Relaxed structures: MgCd4SeTe4

In MgCd4SeTe4, one Te atom in 12 (site 3 of 4) was replaced by P, S or As. All runs used one cell of 30 atoms, in which the atoms and the lattice relaxed.

MgCd4SeTe4 (Cm), relaxed in r2SCAN (VASP):
{"group": "Cm", "cell": {"a": 7.91, "b": 4.567, "c": 18.801, "beta": 98.08}, "sites": [["Cd", "2a", 0.0004, 0, 0.0014], ["Cd", "2a", 0.0987, 0.5, 0.7957], ["Cd", "2a", 0.1964, 0, 0.5901], ["Cd", "2a", 0.3026, 0.5, 0.4072], ["Mg", "2a", 0.4018, 0, 0.2057], ["Se", "2a", 0.1492, 0, 0.4471], ["Te", "2a", 0.0477, 0.5, 0.6435], ["Te", "2a", 0.2514, 0.5, 0.2544], ["Te", "2a", 0.3518, 0, 0.0556], ["Te", "2a", 0.45, 0.5, 0.8493]]}

MgCd4SeTe4 (Cm), relaxed in PBEsol (VASP):
{"group": "Cm", "cell": {"a": 7.844, "b": 4.529, "c": 18.653, "beta": 98.1}, "sites": [["Cd", "2a", 0.1974, 0, 0.592], ["Cd", "2a", 0.3031, 0.5, 0.4095], ["Cd", "2a", 0.4016, 0, 0.2044], ["Cd", "2a", 0.4999, 0.5, 0.9994], ["Mg", "2a", 0.0982, 0.5, 0.7947], ["Se", "2a", 0.3508, 0.5, 0.5525], ["Te", "2a", 0.0504, 0, 0.1511], ["Te", "2a", 0.1485, 0.5, 0.9455], ["Te", "2a", 0.2482, 0, 0.7446], ["Te", "2a", 0.452, 0, 0.3563]]}

P substituting for Te (site 3 of 4) in MgCd4SeTe4 (Cm), 1 in 12, relaxed in r2SCAN (VASP):
30
Lattice="6.8086 -3.9309 -0.0026 6.8114 3.9358 -0.0013 -2.2748 1.3133 18.4206" pbc="T T T"
Te -0.006 0.003 2.744
Te 4.54 0.005 2.736
Te 9.077 0.001 2.734
Cd 2.271 -1.311 3.755
Cd 6.809 -1.306 3.765
Cd 4.538 2.623 3.766
Te 2.277 -1.315 6.576
Te 6.808 -1.297 6.583
Te 4.53 2.62 6.585
Cd 4.551 -2.628 7.625
Cd 2.256 1.302 7.626
Cd 6.812 1.331 7.624
Se 6.806 1.338 10.25
Se 4.552 -2.628 10.25
Se 2.248 1.303 10.251
Cd 4.537 0.004 10.985
Cd 9.076 0.005 10.984
Cd -0.003 0.001 11.272
P -0.004 0.002 13.784
Te 4.537 0.004 13.803
Te 9.076 0.005 13.802
Mg 6.807 -1.543 14.443
Mg 2.064 -1.191 14.444
Mg 4.742 2.743 14.445
Te 2.261 -1.305 17.31
Te 6.802 -1.31 17.309
Te 4.538 2.631 17.31
Cd 4.537 -2.619 18.318
Cd 2.263 1.313 18.312
Cd 6.806 1.319 18.311

P substituting for Te (site 3 of 4) in MgCd4SeTe4 (Cm), 1 in 12, relaxed in PBEsol (VASP):
30
Lattice="6.7571 -3.9012 -0.0037 6.7602 3.9066 -0.0018 -2.2599 1.3047 18.2387" pbc="T T T"
Te -0.006 0.003 2.722
Te 4.504 0.006 2.714
Te 9.007 0.003 2.712
Cd 2.253 -1.301 3.717
Cd 6.756 -1.295 3.723
Cd 4.503 2.605 3.725
Te 2.257 -1.303 6.512
Te 6.755 -1.29 6.516
Te 4.498 2.602 6.518
Cd 4.513 -2.605 7.541
Cd 2.242 1.295 7.542
Cd 6.76 1.317 7.54
Se 4.516 -2.607 10.148
Se 2.233 1.295 10.15
Se 6.755 1.325 10.148
Cd 4.503 0.004 10.874
Cd 9.008 0.005 10.872
Cd -0.001 0.001 11.136
P -0.006 0.004 13.626
Te 4.5 0.005 13.67
Te 9.005 0.007 13.668
Mg 6.754 -1.531 14.298
Mg 2.045 -1.18 14.3
Mg 4.705 2.724 14.3
Te 2.244 -1.296 17.151
Te 6.748 -1.294 17.15
Te 4.498 2.611 17.152
Cd 4.502 -2.599 18.143
Cd 2.241 1.303 18.138
Cd 6.752 1.314 18.136

S substituting for Te (site 3 of 4) in MgCd4SeTe4 (Cm), 1 in 12, relaxed in r2SCAN (VASP):
30
Lattice="6.7945 -3.9228 -0.0013 6.7945 3.9228 -0.0007 -2.2676 1.3092 18.4648" pbc="T T T"
Te 4.536 0.005 2.743
Te 9.057 -0.008 2.742
Te -0.009 0.005 2.754
Cd 2.266 -1.308 3.751
Cd 6.793 -1.303 3.781
Cd 4.525 2.614 3.782
Te 2.279 -1.316 6.59
Te 6.794 -1.29 6.61
Te 4.515 2.607 6.611
Cd 4.546 -2.625 7.625
Cd 2.243 1.29 7.626
Cd 6.799 1.335 7.625
Se 4.55 -2.627 10.287
Se 2.238 1.294 10.288
Se 6.793 1.337 10.287
Cd 4.528 0.002 11.011
Cd 9.057 0 11.011
Cd -0.003 0.002 11.124
S -0.001 0.001 13.765
Te 4.528 0.001 13.828
Te 9.057 0 13.827
Mg 6.792 -1.549 14.549
Mg 2.054 -1.186 14.549
Mg 4.738 2.738 14.55
Te 2.245 -1.296 17.344
Te 6.79 -1.329 17.343
Te 4.546 2.629 17.344
Cd 4.519 -2.609 18.387
Cd 2.271 1.314 18.379
Cd 6.792 1.299 18.378

S substituting for Te (site 3 of 4) in MgCd4SeTe4 (Cm), 1 in 12, relaxed in PBEsol (VASP):
30
Lattice="6.7433 -3.8932 -0.0021 6.7433 3.8933 -0.0011 -2.252 1.3002 18.2927" pbc="T T T"
Te -0.009 0.005 2.735
Te 4.501 0.006 2.723
Te 8.988 -0.008 2.722
Cd 2.249 -1.299 3.716
Cd 6.741 -1.293 3.744
Cd 4.49 2.596 3.745
Te 2.261 -1.306 6.525
Te 6.743 -1.282 6.545
Te 4.482 2.588 6.546
Cd 4.51 -2.604 7.545
Cd 2.229 1.281 7.546
Cd 6.748 1.322 7.545
Se 4.512 -2.605 10.187
Se 2.225 1.286 10.188
Se 6.742 1.323 10.186
Cd 4.494 0.002 10.907
Cd 8.989 0 10.905
Cd -0.003 0.002 10.999
S -0.003 0.002 13.61
Te 4.492 0.003 13.701
Te 8.987 0.001 13.7
Mg 6.739 -1.542 14.412
Mg 2.032 -1.173 14.412
Mg 4.705 2.721 14.413
Te 2.23 -1.287 17.197
Te 6.737 -1.315 17.197
Te 4.507 2.609 17.198
Cd 4.485 -2.59 18.225
Cd 2.25 1.303 18.215
Cd 6.74 1.294 18.214

As substituting for Te (site 3 of 4) in MgCd4SeTe4 (Cm), 1 in 12, relaxed in r2SCAN (VASP):
30
Lattice="6.8242 -3.9399 -0.0028 6.8271 3.945 -0.0014 -2.2805 1.3167 18.4545" pbc="T T T"
Te 9.099 0.002 2.749
Te -0.005 0.003 2.759
Te 4.55 0.004 2.751
Cd 2.276 -1.314 3.762
Cd 6.825 -1.309 3.768
Cd 4.549 2.629 3.769
Te 2.28 -1.316 6.585
Te 6.823 -1.302 6.589
Te 4.542 2.627 6.591
Cd 4.56 -2.633 7.618
Cd 2.263 1.307 7.619
Cd 6.826 1.332 7.618
Se 4.557 -2.631 10.248
Se 2.257 1.31 10.25
Se 6.821 1.335 10.248
Cd 4.547 0.005 10.982
Cd 9.096 0.005 10.981
Cd -0.006 0.003 11.228
As -0.005 0.003 13.829
Te 4.547 0.004 13.805
Te 9.097 0.005 13.803
Mg 6.823 -1.479 14.512
Mg 2.126 -1.228 14.511
Mg 4.695 2.715 14.513
Te 2.269 -1.31 17.366
Te 6.818 -1.309 17.366
Te 4.545 2.635 17.368
Cd 4.549 -2.627 18.368
Cd 2.266 1.315 18.364
Cd 6.822 1.325 18.362

As substituting for Te (site 3 of 4) in MgCd4SeTe4 (Cm), 1 in 12, relaxed in PBEsol (VASP):
30
Lattice="6.7725 -3.9101 -0.0037 6.7765 3.917 -0.0018 -2.2649 1.3077 18.2748" pbc="T T T"
Te -0.004 0.002 2.738
Te 4.515 0.004 2.731
Te 9.03 0.004 2.73
Cd 2.259 -1.304 3.725
Cd 6.774 -1.299 3.728
Cd 4.516 2.61 3.73
Te 2.261 -1.305 6.521
Te 6.771 -1.293 6.523
Te 4.509 2.609 6.525
Cd 4.524 -2.612 7.534
Cd 2.249 1.3 7.536
Cd 6.775 1.319 7.534
Se 4.521 -2.61 10.146
Se 2.24 1.301 10.148
Se 6.77 1.326 10.146
Cd 4.513 0.005 10.866
Cd 9.028 0.006 10.864
Cd -0.006 0.004 11.098
As -0.008 0.005 13.679
Te 4.51 0.006 13.665
Te 9.026 0.009 13.663
Mg 6.77 -1.463 14.371
Mg 2.109 -1.217 14.371
Mg 4.656 2.696 14.373
Te 2.252 -1.3 17.212
Te 6.765 -1.294 17.213
Te 4.507 2.616 17.214
Cd 4.515 -2.607 18.195
Cd 2.246 1.305 18.193
Cd 6.769 1.319 18.191
